Crystal record: CoNi3Au2Cu2N2 (Fmmm)

This crystal was derived from Mn2AuCuN (P4/mmm) by replacing Mn by Ni, then replacing 25% of the Ni by Co in an ordered pattern.

r2SCAN: meta-GGA DFT (VASP), gave the structure
PBEsol: plane-wave DFT (VASP), relaxed for itself
SevenNet-0: machine-learned potential, relaxed for itself

Computing times, on virtual CPUs of a shared Intel Xeon server
Method | k-points | One run
r2SCAN (VASP) | 7×7×7 | not given
PBEsol (VASP) | 7×7×7 | not given
HSE06 (VASP) | 4×4×4 | not given
SevenNet-0 | n/a | under 1 s on 1 CPU
PBEsol+DMFT (w2dynamics) | 8×8×8 | 14 min on 16 CPUs
One run is the wall time to compute the 10-atom cell from scratch, at fixed geometry with those k-points, plus any analysis of its bands, orbitals and charges, which differs between methods. DMFT's k-points and times are for primitive cells, which can have fewer atoms, and one run covers its bands and all the iterations of its loop.

r2SCAN tends to overstate a metal's moments. The density of states is a broadened average over interpolated bands, and can be 20% or more from the value at the Fermi level itself. The spins were started parallel, and another order may lie lower.

Formation energy (eV/atom): r2SCAN gives −0.021, PBEsol gives −0.045, SevenNet-0 gives 0.076
Spin moment per atom (μB): r2SCAN gives 0.20, PBEsol gives 0.14
Volume per atom (Å³): r2SCAN gives 11.32, PBEsol gives 11.05, SevenNet-0 gives 11.67
Bulk modulus (GPa): SevenNet-0 gives 151
Density of states within 0.4 eV of E_F (states/eV per atom): r2SCAN gives 0.50, PBEsol gives 0.68

It has no band gap in r2SCAN, and the states at the Fermi level are mainly Ni d and Co d. Dynamical mean-field theory (PBEsol+DMFT in w2dynamics; U = 8.1 eV and J = 0.88 eV on Co d; U = 8.9 eV and J = 0.93 eV on Ni d; a static U of 6 eV on N p) describes the paramagnet at 600 K. Such results depend on U and J, and some true Mott insulators stay metals. The paramagnet is a bad metal, in which d electrons of Co scatter too strongly to form quasiparticles, so it has no mass enhancement. It has unscreened d moments of up to 1.2 μB.

At 0 K, SevenNet-0 finds no imaginary vibration in a supercell of 80 atoms. Its r2SCAN energy of mixing from Ni2AuCuN and Co2AuCuN in the P4/mmm structure is +6 meV/atom.

The crystal is orthorhombic (Fmmm). Its primitive cell in extended XYZ format, in Å:
10
Lattice="-3.8124 3.7455 0 -3.8124 -3.7455 0 3.8124 0 3.9638" pbc="T T T"
N 0 0.003 1.982
N -3.812 -0.003 1.982
Co 0 1.873 1.982
Ni 0 -1.873 1.982
Ni 1.906 0 1.982
Ni -1.906 0 1.982
Cu 0 0 0
Cu -3.812 0 0
Au -1.906 -1.873 0
Au -1.906 1.873 0